Relaxed structures: HfW

The crystal structure of HfW was changed from P4/mmm to CsCl type or CuPt type. The composition was held, and the atoms and the lattice relaxed within each structure's symmetry.

HfW (P4/mmm), unstable to distortion according to a learned potential, relaxed in r2SCAN (VASP):
{"group": "P4/mmm", "cell": {"a": 2.817, "c": 4.669}, "sites": [["Hf", "1a", 0, 0, 0], ["W", "1d", 0.5, 0.5, 0.5]]}

HfW (P4/mmm), unstable to distortion according to a learned potential, relaxed in PBEsol (VASP):
{"group": "P4/mmm", "cell": {"a": 2.778, "c": 4.683}, "sites": [["Hf", "1a", 0, 0, 0], ["W", "1d", 0.5, 0.5, 0.5]]}

HfW (Pm-3m), relaxed in r2SCAN (VASP):
{"group": "Pm-3m", "cell": {"a": 3.32}, "sites": [["Hf", "1a", 0, 0, 0], ["W", "1b", 0.5, 0.5, 0.5]]}

HfW (R-3m), unstable to distortion according to a learned potential, relaxed in r2SCAN (VASP):
{"group": "R-3m", "cell": {"a": 2.994, "c": 14.411}, "sites": [["Hf", "3a", 0, 0, 0], ["W", "3b", 0, 0, 0.5]]}

HfW (R-3m), unstable to distortion according to a learned potential, relaxed in PBEsol (VASP):
{"group": "R-3m", "cell": {"a": 2.981, "c": 14.192}, "sites": [["Hf", "3a", 0, 0, 0], ["W", "3b", 0, 0, 0.5]]}
